Relaxed structures: MgPt2Si2

Films of MgPt2Si2 with (010) faces were cut to different thicknesses. Each has the bulk's composition, and bare surfaces. Indices refer to the conventional cell of the ordered crystal (C2/m). The in-plane lattice was held at the bulk's, and all atoms relaxed.

MgPt2Si2 (C2/m), relaxed in PBEsol:
{"group": "C2/m", "cell": {"a": 5.468, "b": 6.835, "c": 4.817, "beta": 114.72}, "sites": [["Mg", "2a", 0, 0, 0], ["Pt", "4h", 0, 0.2089, 0.5], ["Si", "4i", 0.1032, 0.5, 0.2743]]}

The (010) surface of MgPt2Si2 (C2/m), 3.4 Å film, relaxed in r2SCAN:
5
Lattice="4.8109 0.0097 0 -2.2743 4.995 0 0 0 15.8555" pbc="T T F"
Pt 1.268 2.502 6.426
Si 1.358 0.73 7.928
Mg -1.137 2.497 7.928
Si 1.178 4.275 7.928
Pt 1.268 2.502 9.429

The (010) surface of MgPt2Si2 (C2/m), 3.4 Å film, relaxed in PBEsol:
5
Lattice="4.8168 0.0003 0 -2.2867 4.9662 0 0 0 15.8555" pbc="T T F"
Pt 1.265 2.483 6.432
Si 1.331 0.709 7.928
Mg -1.143 2.483 7.928
Si 1.2 4.257 7.928
Pt 1.265 2.483 9.424

The (010) surface of MgPt2Si2 (C2/m), 6.8 Å film, relaxed in r2SCAN:
10
Lattice="4.8109 0.0097 0 -2.2743 4.995 0 0 0 19.2733" pbc="T T F"
Pt 1.268 2.502 6.692
Si 1.054 0.536 7.844
Si 1.483 4.469 7.844
Mg -1.137 2.497 8.11
Pt 1.268 2.502 9.538
Pt 2.405 0.005 9.736
Mg 0 0 11.163
Si 2.62 1.971 11.43
Si -0.083 3.033 11.43
Pt 2.405 0.005 12.581

The (010) surface of MgPt2Si2 (C2/m), 6.8 Å film, relaxed in PBEsol:
10
Lattice="4.8168 0.0003 0 -2.2867 4.9662 0 0 0 19.2733" pbc="T T F"
Pt 1.265 2.483 6.703
Si 1.079 0.506 7.837
Si 1.451 4.461 7.837
Mg -1.143 2.483 8.124
Pt 1.265 2.483 9.519
Pt 2.408 0 9.754
Mg 0 0 11.149
Si 2.595 1.978 11.436
Si -0.065 2.989 11.436
Pt 2.408 0 12.57

The (010) surface of MgPt2Si2 (C2/m), 10.3 Å film, relaxed in r2SCAN:
15
Lattice="4.8109 0.0097 0 -2.2743 4.995 0 0 0 22.691" pbc="T T F"
Pt 1.268 2.502 6.685
Si 1.117 0.504 7.855
Si 1.419 4.501 7.855
Mg -1.137 2.497 8.033
Pt 1.268 2.502 9.436
Pt 2.405 0.005 9.892
Mg 0 0 11.346
Si 2.632 1.962 11.346
Si -0.095 3.042 11.346
Pt 2.405 0.005 12.799
Pt 1.268 2.502 13.255
Mg -1.137 2.497 14.658
Si 1.117 0.504 14.836
Si 1.419 4.501 14.836
Pt 1.268 2.502 16.006

The (010) surface of MgPt2Si2 (C2/m), 10.3 Å film, relaxed in PBEsol:
15
Lattice="4.8168 0.0003 0 -2.2867 4.9662 0 0 0 22.691" pbc="T T F"
Pt 1.265 2.483 6.692
Si 1.123 0.489 7.859
Si 1.407 4.478 7.859
Mg -1.143 2.483 8.047
Pt 1.265 2.483 9.439
Pt 2.408 0 9.893
Mg 0 0 11.346
Si 2.626 1.956 11.346
Si -0.096 3.011 11.346
Pt 2.408 0 12.798
Pt 1.265 2.483 13.252
Mg -1.143 2.483 14.644
Si 1.123 0.489 14.832
Si 1.407 4.478 14.832
Pt 1.265 2.483 16

The (010) surface of MgPt2Si2 (C2/m), 13.7 Å film, relaxed in r2SCAN:
20
Lattice="4.8109 0.0097 0 -2.2743 4.995 0 0 0 26.1088" pbc="T T F"
Pt 1.268 2.502 6.687
Si 1.124 0.504 7.849
Si 1.412 4.501 7.849
Mg -1.137 2.497 8.047
Pt 1.268 2.502 9.441
Pt 2.405 0.005 9.881
Mg 0 0 11.263
Si 2.614 1.973 11.369
Si -0.078 3.031 11.369
Pt 2.405 0.005 12.761
Pt 1.268 2.502 13.348
Si 1.06 0.534 14.74
Si 1.477 4.471 14.74
Mg -1.137 2.497 14.845
Pt 1.268 2.502 16.228
Pt 2.405 0.005 16.668
Mg 0 0 18.062
Si 2.55 2.003 18.26
Si -0.013 3.001 18.26
Pt 2.405 0.005 19.422

The (010) surface of MgPt2Si2 (C2/m), 13.7 Å film, relaxed in PBEsol:
20
Lattice="4.8168 0.0003 0 -2.2867 4.9662 0 0 0 26.1088" pbc="T T F"
Pt 1.265 2.483 6.699
Si 1.13 0.487 7.856
Si 1.4 4.479 7.856
Mg -1.143 2.483 8.066
Pt 1.265 2.483 9.447
Pt 2.408 0 9.886
Mg 0 0 11.264
Si 2.609 1.966 11.373
Si -0.079 3 11.373
Pt 2.408 0 12.762
Pt 1.265 2.483 13.347
Si 1.064 0.517 14.736
Si 1.466 4.449 14.736
Mg -1.143 2.483 14.845
Pt 1.265 2.483 16.223
Pt 2.408 0 16.662
Mg 0 0 18.043
Si 2.543 1.996 18.253
Si -0.013 2.97 18.253
Pt 2.408 0 19.41
